Relaxed structures: Mg2Sc3Pd3

In Mg2Sc3Pd3, one Sc atom in 12 was replaced by Ti, Zr or Lu. All runs used one cell of 32 atoms, in which the atoms and the lattice relaxed.

Mg2Sc3Pd3 (P63/mcm), relaxed in HISS:
{"group": "P6_3/mcm", "cell": {"a": 7.958, "c": 5.521}, "sites": [["Mg", "4d", "1/3", "2/3", 0], ["Pd", "6g", 0, 0.3997, 0.75], ["Sc", "6g", 0, 0.2492, 0.25]]}

Mg2Sc3Pd3 (P63/mcm), relaxed in HSE06:
{"group": "P6_3/mcm", "cell": {"a": 7.953, "c": 5.511}, "sites": [["Mg", "4d", "1/3", "2/3", 0], ["Pd", "6g", 0, 0.3988, 0.75], ["Sc", "6g", 0, 0.2488, 0.25]]}

Ti substituting for Sc in Mg2Sc3Pd3 (P63/mcm), 1 in 12, relaxed in r2SCAN:
{"group": "Amm2", "cell": {"a": 10.959, "b": 13.639, "c": 7.939}, "sites": [["Mg", "8f", 0.124, 0.168, 0.5018], ["Mg", "8f", 0.3744, 0.1658, 0.4996], ["Pd", "2a", 0, 0, 0.5953], ["Pd", "2b", 0.5, 0, 0.6027], ["Pd", "4c", 0.2398, 0, 0.3958], ["Pd", "4d", 0, 0.194, 0.2006], ["Pd", "4e", 0.5, 0.1989, 0.1997], ["Pd", "8f", 0.2497, 0.1993, 0.801], ["Sc", "2b", 0.5, 0, 0.2511], ["Sc", "4c", 0.2516, 0, 0.7479], ["Sc", "4d", 0, 0.1223, 0.8766], ["Sc", "4e", 0.5, 0.1253, 0.8771], ["Sc", "8f", 0.2463, 0.1233, 0.1247], ["Ti", "2a", 0, 0, 0.2468]]}

Ti substituting for Sc in Mg2Sc3Pd3 (P63/mcm), 1 in 12, relaxed in PBEsol:
{"group": "Amm2", "cell": {"a": 10.838, "b": 13.566, "c": 7.889}, "sites": [["Mg", "8f", 0.1241, 0.1683, 0.5019], ["Mg", "8f", 0.3744, 0.1656, 0.4994], ["Pd", "2a", 0, 0, 0.5953], ["Pd", "2b", 0.5, 0, 0.6026], ["Pd", "4c", 0.2396, 0, 0.3961], ["Pd", "4d", 0, 0.1941, 0.2006], ["Pd", "4e", 0.5, 0.199, 0.1996], ["Pd", "8f", 0.2498, 0.1993, 0.8009], ["Sc", "2b", 0.5, 0, 0.25], ["Sc", "4c", 0.2513, 0, 0.7493], ["Sc", "4d", 0, 0.1219, 0.877], ["Sc", "4e", 0.5, 0.1248, 0.8775], ["Sc", "8f", 0.2468, 0.1227, 0.1241], ["Ti", "2a", 0, 0, 0.2461]]}

Ti substituting for Sc in Mg2Sc3Pd3 (P63/mcm), 1 in 12, relaxed in HSE06:
{"group": "Amm2", "cell": {"a": 10.943, "b": 13.654, "c": 7.978}, "sites": [["Mg", "8f", 0.1239, 0.1679, 0.502], ["Mg", "8f", 0.3744, 0.1658, 0.5], ["Pd", "2a", 0, 0, 0.5934], ["Pd", "2b", 0.5, 0, 0.6012], ["Pd", "4c", 0.2396, 0, 0.3962], ["Pd", "4d", 0, 0.1947, 0.2021], ["Pd", "4e", 0.5, 0.1997, 0.2012], ["Pd", "8f", 0.2498, 0.2001, 0.8002], ["Sc", "2b", 0.5, 0, 0.2497], ["Sc", "4c", 0.2514, 0, 0.7494], ["Sc", "4d", 0, 0.1205, 0.8782], ["Sc", "4e", 0.5, 0.1241, 0.8789], ["Sc", "8f", 0.245, 0.122, 0.1234], ["Ti", "2a", 0, 0, 0.2414]]}

Zr substituting for Sc in Mg2Sc3Pd3 (P63/mcm), 1 in 12, relaxed in r2SCAN:
{"group": "Amm2", "cell": {"a": 10.995, "b": 13.693, "c": 7.966}, "sites": [["Mg", "8f", 0.1249, 0.1673, 0.5009], ["Mg", "8f", 0.3749, 0.1664, 0.5002], ["Pd", "2a", 0, 0, 0.6025], ["Pd", "2b", 0.5, 0, 0.6027], ["Pd", "4c", 0.2462, 0, 0.3963], ["Pd", "4d", 0, 0.1983, 0.1998], ["Pd", "4e", 0.5, 0.1984, 0.1994], ["Pd", "8f", 0.2493, 0.1991, 0.8008], ["Sc", "2b", 0.5, 0, 0.2517], ["Sc", "4c", 0.2508, 0, 0.7488], ["Sc", "4d", 0, 0.1241, 0.8763], ["Sc", "4e", 0.5, 0.1253, 0.8754], ["Sc", "8f", 0.25, 0.1247, 0.124], ["Zr", "2a", 0, 0, 0.2476]]}

Zr substituting for Sc in Mg2Sc3Pd3 (P63/mcm), 1 in 12, relaxed in PBEsol:
{"group": "Amm2", "cell": {"a": 10.867, "b": 13.622, "c": 7.912}, "sites": [["Mg", "8f", 0.1251, 0.1664, 0.5], ["Mg", "8f", 0.3752, 0.1673, 0.5009], ["Pd", "2a", 0, 0, 0.6026], ["Pd", "2b", 0.5, 0, 0.6022], ["Pd", "4c", 0.2539, 0, 0.3966], ["Pd", "4d", 0, 0.1985, 0.1993], ["Pd", "4e", 0.5, 0.1983, 0.1999], ["Pd", "8f", 0.2508, 0.1991, 0.8007], ["Sc", "2a", 0, 0, 0.2506], ["Sc", "4c", 0.2492, 0, 0.7501], ["Sc", "4d", 0, 0.1249, 0.8757], ["Sc", "4e", 0.5, 0.1235, 0.8769], ["Sc", "8f", 0.2498, 0.1242, 0.1236], ["Zr", "2b", 0.5, 0, 0.2468]]}

Zr substituting for Sc in Mg2Sc3Pd3 (P63/mcm), 1 in 12, relaxed in HSE06:
{"group": "Amm2", "cell": {"a": 10.986, "b": 13.668, "c": 8.021}, "sites": [["Mg", "8f", 0.1248, 0.1673, 0.5009], ["Mg", "8f", 0.3749, 0.1665, 0.5004], ["Pd", "2a", 0, 0, 0.6017], ["Pd", "2b", 0.5, 0, 0.6016], ["Pd", "4c", 0.246, 0, 0.3968], ["Pd", "4d", 0, 0.1988, 0.2012], ["Pd", "4e", 0.5, 0.1993, 0.201], ["Pd", "8f", 0.2494, 0.2002, 0.7995], ["Sc", "2b", 0.5, 0, 0.25], ["Sc", "4c", 0.2509, 0, 0.7503], ["Sc", "4d", 0, 0.1227, 0.8779], ["Sc", "4e", 0.5, 0.1239, 0.8776], ["Sc", "8f", 0.2494, 0.1232, 0.1221], ["Zr", "2a", 0, 0, 0.2452]]}

Lu substituting for Sc in Mg2Sc3Pd3 (P63/mcm), 1 in 12, relaxed in r2SCAN:
{"group": "Amm2", "cell": {"a": 11.046, "b": 13.788, "c": 7.944}, "sites": [["Lu", "2b", 0.5, 0, 0.2495], ["Mg", "8f", 0.1247, 0.1668, 0.5002], ["Mg", "8f", 0.3744, 0.1669, 0.5003], ["Pd", "2a", 0, 0, 0.6032], ["Pd", "2b", 0.5, 0, 0.6063], ["Pd", "4c", 0.2469, 0, 0.3971], ["Pd", "4d", 0, 0.1984, 0.1982], ["Pd", "4e", 0.5, 0.201, 0.1988], ["Pd", "8f", 0.2501, 0.1985, 0.8015], ["Sc", "2a", 0, 0, 0.2511], ["Sc", "4c", 0.2503, 0, 0.7494], ["Sc", "4d", 0, 0.1256, 0.8735], ["Sc", "4e", 0.5, 0.1265, 0.8735], ["Sc", "8f", 0.2472, 0.1264, 0.1252]]}

Lu substituting for Sc in Mg2Sc3Pd3 (P63/mcm), 1 in 12, relaxed in PBEsol:
{"group": "Amm2", "cell": {"a": 10.912, "b": 13.708, "c": 7.897}, "sites": [["Lu", "2b", 0.5, 0, 0.2476], ["Mg", "8f", 0.1247, 0.1669, 0.5002], ["Mg", "8f", 0.3744, 0.1666, 0.5002], ["Pd", "2a", 0, 0, 0.6029], ["Pd", "2b", 0.5, 0, 0.606], ["Pd", "4c", 0.2466, 0, 0.3975], ["Pd", "4d", 0, 0.1985, 0.1983], ["Pd", "4e", 0.5, 0.2013, 0.199], ["Pd", "8f", 0.2501, 0.1987, 0.8014], ["Sc", "2a", 0, 0, 0.2495], ["Sc", "4c", 0.2502, 0, 0.751], ["Sc", "4d", 0, 0.1249, 0.8743], ["Sc", "4e", 0.5, 0.1257, 0.8745], ["Sc", "8f", 0.2475, 0.1256, 0.1244]]}

Lu substituting for Sc in Mg2Sc3Pd3 (P63/mcm), 1 in 12, relaxed in HISS:
{"group": "Amm2", "cell": {"a": 11.079, "b": 13.819, "c": 7.984}, "sites": [["Lu", "2a", 0, 0, 0.2492], ["Mg", "8f", 0.1258, 0.1671, 0.5006], ["Mg", "8f", 0.3753, 0.1668, 0.5001], ["Pd", "2a", 0, 0, 0.6051], ["Pd", "2b", 0.5, 0, 0.601], ["Pd", "4c", 0.2535, 0, 0.3995], ["Pd", "4d", 0, 0.2022, 0.2001], ["Pd", "4e", 0.5, 0.1997, 0.1994], ["Pd", "8f", 0.2496, 0.1999, 0.8002], ["Sc", "2b", 0.5, 0, 0.2491], ["Sc", "4c", 0.2499, 0, 0.7509], ["Sc", "4d", 0, 0.1262, 0.8738], ["Sc", "4e", 0.5, 0.1247, 0.8743], ["Sc", "8f", 0.2541, 0.1257, 0.124]]}

Lu substituting for Sc in Mg2Sc3Pd3 (P63/mcm), 1 in 12, relaxed in HSE06:
{"group": "Amm2", "cell": {"a": 11.057, "b": 13.822, "c": 7.974}, "sites": [["Lu", "2b", 0.5, 0, 0.2486], ["Mg", "8f", 0.1247, 0.1669, 0.5001], ["Mg", "8f", 0.3743, 0.1669, 0.5005], ["Pd", "2a", 0, 0, 0.6017], ["Pd", "2b", 0.5, 0, 0.6061], ["Pd", "4c", 0.2461, 0, 0.3987], ["Pd", "4d", 0, 0.1992, 0.1988], ["Pd", "4e", 0.5, 0.202, 0.1996], ["Pd", "8f", 0.2504, 0.1994, 0.8006], ["Sc", "2a", 0, 0, 0.2487], ["Sc", "4c", 0.2502, 0, 0.7514], ["Sc", "4d", 0, 0.1245, 0.8743], ["Sc", "4e", 0.5, 0.126, 0.8743], ["Sc", "8f", 0.246, 0.1255, 0.124]]}
